Relaxed structures: SrIr2In2

One point defect at a time was put into SrIr2In2: Ir vacancy (4-fold site); In-on-Ir antisite (4-fold site). The perfect cell has 30 atoms. Its lattice was held, and the atoms relaxed.

SrIr2In2 (P4/nmm), relaxed in r2SCAN+D3(BJ)-ATM:
{"group": "P4/nmm", "origin": 2, "cell": {"a": 4.545, "c": 10.816}, "sites": [["In", "2b", 0.25, 0.75, 0.5], ["In", "2c", 0.25, 0.25, 0.1265], ["Ir", "2a", 0.25, 0.75, 0], ["Ir", "2c", 0.25, 0.25, 0.3695], ["Sr", "2c", 0.25, 0.25, 0.7669]]}

A neutral Ir vacancy (4-fold site) in SrIr2In2 (P4/nmm), 30-atom cell, relaxed in r2SCAN:
{"group": "C222", "cell": {"a": 6.456, "b": 19.368, "c": 10.832}, "sites": [["In", "2c", 0, 0.5, 0.5], ["In", "2d", 0, 0, 0.5], ["In", "4h", 0, 0.1625, 0.5], ["In", "4h", 0, 0.338, 0.5], ["In", "4k", 0.25, 0.25, 0.86], ["In", "8l", 0.2335, 0.0839, 0.1113], ["Ir", "2b", 0, 0.5, 0], ["Ir", "4g", 0, 0.1766, 0], ["Ir", "4g", 0, 0.3293, 0], ["Ir", "4k", 0.25, 0.25, 0.6195], ["Ir", "8l", 0.2473, 0.0804, 0.36], ["Sr", "4k", 0.25, 0.25, 0.2399], ["Sr", "8l", 0.2343, 0.4175, 0.766]]}

A neutral Ir vacancy (4-fold site) in SrIr2In2 (P4/nmm), 30-atom cell, relaxed in PBEsol:
{"group": "C222", "cell": {"a": 6.359, "b": 19.076, "c": 10.925}, "sites": [["In", "2c", 0, 0.5, 0.5], ["In", "2d", 0, 0, 0.5], ["In", "4h", 0, 0.1622, 0.5], ["In", "4h", 0, 0.3383, 0.5], ["In", "4k", 0.25, 0.25, 0.8576], ["In", "8l", 0.2287, 0.0832, 0.1115], ["Ir", "2b", 0, 0.5, 0], ["Ir", "4g", 0, 0.1781, 0], ["Ir", "4g", 0, 0.3299, 0], ["Ir", "4k", 0.25, 0.25, 0.6209], ["Ir", "8l", 0.2469, 0.0802, 0.3575], ["Sr", "4k", 0.25, 0.25, 0.2414], ["Sr", "8l", 0.2309, 0.4176, 0.7648]]}

A neutral Ir vacancy (4-fold site) in SrIr2In2 (P4/nmm), 30-atom cell, relaxed in r2SCAN+D3(BJ)-ATM:
{"group": "C222", "cell": {"a": 6.428, "b": 19.285, "c": 10.816}, "sites": [["In", "2c", 0, 0.5, 0.5], ["In", "2d", 0, 0, 0.5], ["In", "4h", 0, 0.1625, 0.5], ["In", "4h", 0, 0.338, 0.5], ["In", "4k", 0.25, 0.25, 0.8602], ["In", "8l", 0.2317, 0.0834, 0.1113], ["Ir", "2b", 0, 0.5, 0], ["Ir", "4g", 0, 0.1764, 0], ["Ir", "4g", 0, 0.33, 0], ["Ir", "4k", 0.25, 0.25, 0.6201], ["Ir", "8l", 0.2472, 0.0804, 0.3594], ["Sr", "4k", 0.25, 0.25, 0.2399], ["Sr", "8l", 0.2337, 0.4173, 0.7656]]}

A neutral In-on-Ir antisite (4-fold site) in SrIr2In2 (P4/nmm), 30-atom cell, relaxed in r2SCAN:
{"group": "C222", "cell": {"a": 6.456, "b": 19.368, "c": 10.832}, "sites": [["In", "2a", 0, 0, 0], ["In", "2c", 0, 0.5, 0.5], ["In", "2d", 0, 0, 0.5], ["In", "4h", 0, 0.1728, 0.5], ["In", "4h", 0, 0.3278, 0.5], ["In", "4k", 0.25, 0.25, 0.895], ["In", "8l", 0.2317, 0.4182, 0.1454], ["Ir", "2b", 0, 0.5, 0], ["Ir", "4g", 0, 0.152, 0], ["Ir", "4g", 0, 0.3437, 0], ["Ir", "4k", 0.25, 0.25, 0.6454], ["Ir", "8l", 0.2488, 0.0863, 0.3815], ["Sr", "4k", 0.25, 0.25, 0.2299], ["Sr", "8l", 0.2444, 0.0913, 0.7513]]}

A neutral In-on-Ir antisite (4-fold site) in SrIr2In2 (P4/nmm), 30-atom cell, relaxed in PBEsol:
{"group": "C222", "cell": {"a": 6.359, "b": 19.076, "c": 10.925}, "sites": [["In", "2a", 0, 0, 0], ["In", "2c", 0, 0.5, 0.5], ["In", "2d", 0, 0, 0.5], ["In", "4h", 0, 0.1731, 0.5], ["In", "4h", 0, 0.3276, 0.5], ["In", "4k", 0.25, 0.25, 0.8951], ["In", "8l", 0.2317, 0.4188, 0.1472], ["Ir", "2b", 0, 0.5, 0], ["Ir", "4g", 0, 0.1509, 0], ["Ir", "4g", 0, 0.345, 0], ["Ir", "4k", 0.25, 0.25, 0.648], ["Ir", "8l", 0.2488, 0.0864, 0.3797], ["Sr", "4k", 0.25, 0.25, 0.23], ["Sr", "8l", 0.2434, 0.0914, 0.7494]]}

A neutral In-on-Ir antisite (4-fold site) in SrIr2In2 (P4/nmm), 30-atom cell, relaxed in r2SCAN+D3(BJ)-ATM:
{"group": "C222", "cell": {"a": 6.428, "b": 19.285, "c": 10.816}, "sites": [["In", "2a", 0, 0, 0], ["In", "2c", 0, 0.5, 0.5], ["In", "2d", 0, 0, 0.5], ["In", "4h", 0, 0.1729, 0.5], ["In", "4h", 0, 0.3278, 0.5], ["In", "4k", 0.25, 0.25, 0.8946], ["In", "8l", 0.232, 0.4182, 0.1455], ["Ir", "2b", 0, 0.5, 0], ["Ir", "4g", 0, 0.1521, 0], ["Ir", "4g", 0, 0.3436, 0], ["Ir", "4k", 0.25, 0.25, 0.6459], ["Ir", "8l", 0.2487, 0.0863, 0.3811], ["Sr", "4k", 0.25, 0.25, 0.2302], ["Sr", "8l", 0.2445, 0.0911, 0.751]]}
